Relaxed structures: Sb2STe2

Hydrostatic pressure was applied to Sb2STe2. The atoms and the lattice relaxed at each pressure.

Sb2STe2 (R3m), relaxed in PBEsol+D3(BJ) (our DFT code):
{"group": "R3m", "cell": {"a": 4.087, "c": 27.961}, "sites": [["S", "3a", 0, 0, 0.7888], ["Sb", "3a", 0, 0, 0.4077], ["Sb", "3a", 0, 0, 0.597], ["Te", "3a", 0, 0, 0.0054], ["Te", "3a", 0, 0, 0.2011]]}

Sb2STe2 (R3m), relaxed in r2SCAN+rVV10 (our DFT code):
{"group": "R3m", "cell": {"a": 4.157, "c": 29.609}, "sites": [["S", "3a", 0, 0, 0.2181], ["Sb", "3a", 0, 0, 0.3996], ["Sb", "3a", 0, 0, 0.5949], ["Te", "3a", 0, 0, 0.7919], ["Te", "3a", 0, 0, 0.9954]]}

Sb2STe2 (R3m), relaxed in PBE+D3 (CP2K):
{"group": "R3m", "cell": {"a": 4.222, "c": 28.842}, "sites": [["S", "3a", 0, 0, 0.7858], ["Sb", "3a", 0, 0, 0.4066], ["Sb", "3a", 0, 0, 0.5981], ["Te", "3a", 0, 0, 0.0051], ["Te", "3a", 0, 0, 0.2043]]}

Sb2STe2 (R3m), at 1.5 GPa, relaxed in PBE+D3(BJ) (VASP):
{"group": "R3m", "cell": {"a": 4.111, "c": 28.231}, "sites": [["S", "3a", 0, 0, 0.2121], ["Sb", "3a", 0, 0, 0.4025], ["Sb", "3a", 0, 0, 0.5926], ["Te", "3a", 0, 0, 0.7981], ["Te", "3a", 0, 0, 0.9948]]}

Sb2STe2 (R3m), at 1.5 GPa, relaxed in PBE+D3 (CP2K):
{"group": "R3m", "cell": {"a": 4.187, "c": 28.347}, "sites": [["S", "3a", 0, 0, 0.2121], ["Sb", "3a", 0, 0, 0.4029], ["Sb", "3a", 0, 0, 0.5928], ["Te", "3a", 0, 0, 0.7976], ["Te", "3a", 0, 0, 0.9946]]}

Sb2STe2 (R3m), at 3 GPa, relaxed in PBE+D3(BJ) (VASP):
{"group": "R3m", "cell": {"a": 4.08, "c": 27.929}, "sites": [["S", "3a", 0, 0, 0.2109], ["Sb", "3a", 0, 0, 0.403], ["Sb", "3a", 0, 0, 0.5922], ["Te", "3a", 0, 0, 0.7992], ["Te", "3a", 0, 0, 0.9947]]}

Sb2STe2 (R3m), at 3 GPa, relaxed in PBE+D3 (CP2K):
{"group": "R3m", "cell": {"a": 4.154, "c": 28.013}, "sites": [["S", "3a", 0, 0, 0.2109], ["Sb", "3a", 0, 0, 0.4034], ["Sb", "3a", 0, 0, 0.5925], ["Te", "3a", 0, 0, 0.7988], ["Te", "3a", 0, 0, 0.9945]]}

Sb2STe2 (R3m), at 6 GPa, relaxed in PBE+D3(BJ) (VASP):
{"group": "R3m", "cell": {"a": 4.023, "c": 27.517}, "sites": [["S", "3a", 0, 0, 0.2093], ["Sb", "3a", 0, 0, 0.4035], ["Sb", "3a", 0, 0, 0.5918], ["Te", "3a", 0, 0, 0.8008], ["Te", "3a", 0, 0, 0.9946]]}

Sb2STe2 (R3m), at 6 GPa, relaxed in PBEsol+D3(BJ) (our DFT code):
{"group": "R3m", "cell": {"a": 3.971, "c": 27.17}, "sites": [["S", "3a", 0, 0, 0.2081], ["Sb", "3a", 0, 0, 0.4041], ["Sb", "3a", 0, 0, 0.5915], ["Te", "3a", 0, 0, 0.8019], ["Te", "3a", 0, 0, 0.9945]]}

Sb2STe2 (R3m), at 6 GPa, relaxed in r2SCAN+rVV10 (our DFT code):
{"group": "R3m", "cell": {"a": 4.046, "c": 27.937}, "sites": [["S", "3a", 0, 0, 0.788], ["Sb", "3a", 0, 0, 0.4074], ["Sb", "3a", 0, 0, 0.5975], ["Te", "3a", 0, 0, 0.0052], ["Te", "3a", 0, 0, 0.2019]]}

Sb2STe2 (R3m), at 6 GPa, relaxed in PBE+D3 (CP2K):
{"group": "R3m", "cell": {"a": 4.093, "c": 27.579}, "sites": [["S", "3a", 0, 0, 0.7908], ["Sb", "3a", 0, 0, 0.4079], ["Sb", "3a", 0, 0, 0.5961], ["Te", "3a", 0, 0, 0.0055], ["Te", "3a", 0, 0, 0.1998]]}
